Relaxed structures: AsN

In AsN, every As atom was replaced by P, Sb or Bi. Each began in the structure of AsN, and the atoms and the lattice relaxed within its symmetry.

AsN (C2/m), relaxed in rev-vdW-DF2 (Quantum ESPRESSO) (doubtful):
{"group": "C2/m", "cell": {"a": 6.233, "b": 3.59, "c": 8.949, "beta": 109.0}, "sites": [["As", "4i", 0.1283, 0, 0.9182], ["N", "4i", 0.0786, 0.5, 0.5516]]}

AsN (C2/m), relaxed in LDA (VASP):
{"group": "C2/m", "cell": {"a": 6.111, "b": 3.527, "c": 8.243, "beta": 108.87}, "sites": [["As", "4i", 0.1278, 0, 0.911], ["N", "4i", 0.0831, 0.5, 0.5534]]}

AsN (C2/m), relaxed in r2SCAN+D3(BJ) (VASP):
{"group": "C2/m", "cell": {"a": 6.185, "b": 3.561, "c": 8.837, "beta": 109.55}, "sites": [["As", "4i", 0.1272, 0, 0.9176], ["N", "4i", 0.0803, 0.5, 0.5524]]}

AsN (C2/m), relaxed in SCAN+rVV10 (VASP):
{"group": "C2/m", "cell": {"a": 6.174, "b": 3.554, "c": 8.808, "beta": 109.49}, "sites": [["As", "4i", 0.1272, 0, 0.9173], ["N", "4i", 0.081, 0.5, 0.5518]]}

AsN (C2/m), relaxed in HSE06+D3(BJ) (VASP):
{"group": "C2/m", "cell": {"a": 6.129, "b": 3.53, "c": 8.848, "beta": 109.87}, "sites": [["As", "4i", 0.1262, 0, 0.9177], ["N", "4i", 0.0795, 0.5, 0.5534]]}

AsN (C2/m), relaxed in optB88-vdW (SIESTA) (doubtful: it relaxed to a cell whose proportions differ from the given one's by over 8%):
{"group": "C2/m", "cell": {"a": 6.312, "b": 3.634, "c": 8.286, "beta": 108.82}, "sites": [["As", "4i", 0.1284, 0, 0.9098], ["N", "4i", 0.0871, 0.5, 0.5488]]}

PN (C2/m), relaxed in rev-vdW-DF2 (Quantum ESPRESSO) (doubtful):
{"group": "C2/m", "cell": {"a": 5.732, "b": 3.303, "c": 8.938, "beta": 107.3}, "sites": [["N", "4i", 0.0089, 0, 0.4401], ["P", "4i", 0.2004, 0, 0.0729]]}

PN (C2/m), relaxed in LDA (VASP) (doubtful: it relaxed to a cell whose proportions differ from the given one's by over 8%):
{"group": "C2/m", "cell": {"a": 5.636, "b": 3.24, "c": 8.207, "beta": 108.63}, "sites": [["N", "4i", 0.0842, 0.5, 0.5579], ["P", "4i", 0.1297, 0, 0.9207]]}

PN (C2/m), relaxed in r2SCAN+D3(BJ) (VASP):
{"group": "C2/m", "cell": {"a": 5.681, "b": 3.272, "c": 8.85, "beta": 107.12}, "sites": [["N", "4i", 0.0095, 0, 0.4395], ["P", "4i", 0.1995, 0, 0.0716]]}

PN (C2/m), relaxed in SCAN+rVV10 (VASP):
{"group": "C2/m", "cell": {"a": 5.679, "b": 3.269, "c": 8.807, "beta": 106.65}, "sites": [["N", "4i", 0.0128, 0, 0.4401], ["P", "4i", 0.1982, 0, 0.0717]]}

PN (C2/m), relaxed in HSE06+D3(BJ) (VASP):
{"group": "C2/m", "cell": {"a": 5.634, "b": 3.249, "c": 8.815, "beta": 105.62}, "sites": [["N", "4i", 0.0001, 0, 0.4375], ["P", "4i", 0.1966, 0, 0.0713]]}

SbN (C2/m), relaxed in rev-vdW-DF2 (Quantum ESPRESSO) (doubtful):
{"group": "C2/m", "cell": {"a": 7.085, "b": 4.101, "c": 9.318, "beta": 109.55}, "sites": [["N", "4i", 0.0785, 0.5, 0.5389], ["Sb", "4i", 0.1257, 0, 0.9065]]}

SbN (C2/m), relaxed in r2SCAN+D3(BJ) (VASP):
{"group": "C2/m", "cell": {"a": 7.032, "b": 4.07, "c": 9.158, "beta": 110.31}, "sites": [["N", "4i", 0.0795, 0.5, 0.5408], ["Sb", "4i", 0.1238, 0, 0.905]]}

SbN (C2/m), relaxed in SCAN+rVV10 (VASP):
{"group": "C2/m", "cell": {"a": 7.003, "b": 4.052, "c": 9.172, "beta": 110.47}, "sites": [["N", "4i", 0.0786, 0.5, 0.5428], ["Sb", "4i", 0.1231, 0, 0.9048]]}

SbN (C2/m), relaxed in HSE06+D3(BJ) (VASP):
{"group": "C2/m", "cell": {"a": 6.922, "b": 4.007, "c": 9.077, "beta": 110.83}, "sites": [["N", "4i", 0.0812, 0.5, 0.5406], ["Sb", "4i", 0.1218, 0, 0.9037]]}

SbN (C2/m), relaxed in optB88-vdW (SIESTA) (doubtful: it relaxed to a cell whose proportions differ from the given one's by over 8%):
{"group": "C2/m", "cell": {"a": 7.073, "b": 4.145, "c": 8.431, "beta": 108.32}, "sites": [["N", "4i", 0.0823, 0.5, 0.5374], ["Sb", "4i", 0.1283, 0, 0.8954]]}

BiN (C2/m), relaxed in rev-vdW-DF2 (Quantum ESPRESSO):
{"group": "C2/m", "cell": {"a": 7.417, "b": 4.328, "c": 8.979, "beta": 102.62}, "sites": [["Bi", "4i", 0.1411, 0, 0.901], ["N", "4i", 0.0719, 0.5, 0.5339]]}
